Relaxed structures: Pd2BiSn

Superlattices of Pd2BiSn and Pt2BiSn were built with (0001) interfaces. Each has n planes of Pd and then n of Pt, and n was varied. Each stands free: its atoms and lattice relaxed, so the two kinds of layer share one in-plane lattice. The two pure crystals are given unstrained, in the same structure.

PdPtBiSn (P3m1), 3 + 3 superlattice, relaxed in PBE (VASP):
{"group": "P3m1", "cell": {"a": 4.264, "c": 16.878}, "sites": [["Bi", "1c", "2/3", "1/3", 0.1669], ["Bi", "1c", "2/3", "1/3", 0.4995], ["Bi", "1c", "2/3", "1/3", 0.833], ["Pd", "1a", 0, 0, 0.5837], ["Pd", "1a", 0, 0, 0.7478], ["Pd", "1a", 0, 0, 0.9197], ["Pt", "1a", 0, 0, 0.0824], ["Pt", "1a", 0, 0, 0.2515], ["Pt", "1a", 0, 0, 0.4133], ["Sn", "1b", "1/3", "2/3", 0.0012], ["Sn", "1b", "1/3", "2/3", 0.3337], ["Sn", "1b", "1/3", "2/3", 0.6674]]}

PdPtBiSn (P-6m2), 4 + 4 superlattice, relaxed in PBE (VASP):
{"group": "P-6m2", "cell": {"a": 4.266, "c": 22.496}, "sites": [["Bi", "2h", "1/3", "2/3", 0.1248], ["Bi", "2h", "1/3", "2/3", 0.375], ["Pd", "2i", "2/3", "1/3", 0.3103], ["Pd", "2i", "2/3", "1/3", 0.4383], ["Pt", "2i", "2/3", "1/3", 0.0606], ["Pt", "2i", "2/3", "1/3", 0.1881], ["Sn", "1a", 0, 0, 0], ["Sn", "1b", 0, 0, 0.5], ["Sn", "2g", 0, 0, 0.2489]]}
